Relaxed structures: ZnIr2Sn2

In ZnIr2Sn2, a fraction x of the Zn atoms was replaced by Cu. Every composition used one cell of 10 atoms with 2 of these sites, and the atoms and the lattice relaxed.

ZnIr2Sn2 (C2/m), relaxed in r2SCAN (our DFT code):
{"group": "C2/m", "cell": {"a": 7.553, "b": 4.364, "c": 5.486, "beta": 90.0}, "sites": [["Ir", "4i", 0.1668, 0.5, 0.1669], ["Sn", "4i", 0.1667, 0.5, 0.6615], ["Zn", "2a", 0, 0, 0]]}

ZnIr2Sn2 (C2/m), relaxed in PBEsol (our DFT code):
{"group": "C2/m", "cell": {"a": 7.523, "b": 4.347, "c": 5.475, "beta": 90.0}, "sites": [["Ir", "4i", 0.1669, 0.5, 0.8364], ["Sn", "4i", 0.1667, 0.5, 0.3398], ["Zn", "2a", 0, 0, 0]]}

ZnIr2Sn2 (C2/m), relaxed in optPBE-vdW (VASP):
{"group": "C2/m", "cell": {"a": 7.66, "b": 4.427, "c": 5.589, "beta": 90.02}, "sites": [["Ir", "4i", 0.1671, 0.5, 0.8318], ["Sn", "4i", 0.1666, 0.5, 0.3377], ["Zn", "2a", 0, 0, 0]]}

ZnIr2Sn2 (C2/m), relaxed in HSE06 (our DFT code):
{"group": "C2/m", "cell": {"a": 7.558, "b": 4.367, "c": 5.452, "beta": 90.0}, "sites": [["Ir", "4i", 0.1668, 0.5, 0.1667], ["Sn", "4i", 0.1667, 0.5, 0.6609], ["Zn", "2a", 0, 0, 0]]}

ZnCuIr4Sn4 (C2/m), relaxed in PBEsol (our DFT code):
{"group": "C2/m", "cell": {"a": 13.247, "b": 4.325, "c": 7.491, "beta": 124.42}, "sites": [["Cu", "2a", 0, 0, 0], ["Ir", "4i", 0.0806, 0.5, 0.9136], ["Ir", "4i", 0.0832, 0, 0.4172], ["Sn", "4i", 0.169, 0, 0.839], ["Sn", "4i", 0.1694, 0.5, 0.3329], ["Zn", "2d", 0, 0.5, 0.5]]}

ZnCuIr4Sn4 (C2/m), relaxed in optPBE-vdW (VASP):
{"group": "C2/m", "cell": {"a": 13.502, "b": 4.407, "c": 7.634, "beta": 124.42}, "sites": [["Cu", "2a", 0, 0, 0], ["Ir", "4i", 0.0833, 0.5, 0.9154], ["Ir", "4i", 0.0867, 0, 0.4215], ["Sn", "4i", 0.1678, 0.5, 0.3309], ["Sn", "4i", 0.1678, 0, 0.8381], ["Zn", "2d", 0, 0.5, 0.5]]}

ZnCuIr4Sn4 (C2/m), relaxed in HSE06 (our DFT code):
{"group": "C2/m", "cell": {"a": 13.243, "b": 4.347, "c": 7.538, "beta": 124.68}, "sites": [["Cu", "2a", 0, 0, 0], ["Ir", "4i", 0.0823, 0.5, 0.2502], ["Ir", "4i", 0.0849, 0, 0.7504], ["Sn", "4i", 0.1686, 0, 0.4988], ["Sn", "4i", 0.1687, 0.5, 0.0055], ["Zn", "2d", 0, 0.5, 0.5]]}

CuIr2Sn2 (C2/m), relaxed in r2SCAN (our DFT code):
{"group": "C2/m", "cell": {"a": 7.498, "b": 4.325, "c": 5.472, "beta": 90.0}, "sites": [["Cu", "2a", 0, 0, 0], ["Ir", "4i", 0.1663, 0.5, 0.1665], ["Sn", "4i", 0.1667, 0.5, 0.6639]]}

CuIr2Sn2 (C2/m), relaxed in PBEsol (our DFT code):
{"group": "C2/m", "cell": {"a": 7.459, "b": 4.305, "c": 5.458, "beta": 90.02}, "sites": [["Cu", "2a", 0, 0, 0], ["Ir", "4i", 0.1663, 0.5, 0.1634], ["Sn", "4i", 0.1668, 0.5, 0.6624]]}

CuIr2Sn2 (C2/m), relaxed in optPBE-vdW (VASP):
{"group": "C2/m", "cell": {"a": 7.606, "b": 4.386, "c": 5.558, "beta": 90.01}, "sites": [["Cu", "2a", 0, 0, 0], ["Ir", "4i", 0.1664, 0.5, 0.8293], ["Sn", "4i", 0.1667, 0.5, 0.3339]]}

CuIr2Sn2 (C2/m), relaxed in HSE06 (our DFT code):
{"group": "C2/m", "cell": {"a": 7.51, "b": 4.331, "c": 5.438, "beta": 90.01}, "sites": [["Cu", "2a", 0, 0, 0], ["Ir", "4i", 0.1662, 0.5, 0.8319], ["Sn", "4i", 0.1667, 0.5, 0.3355]]}
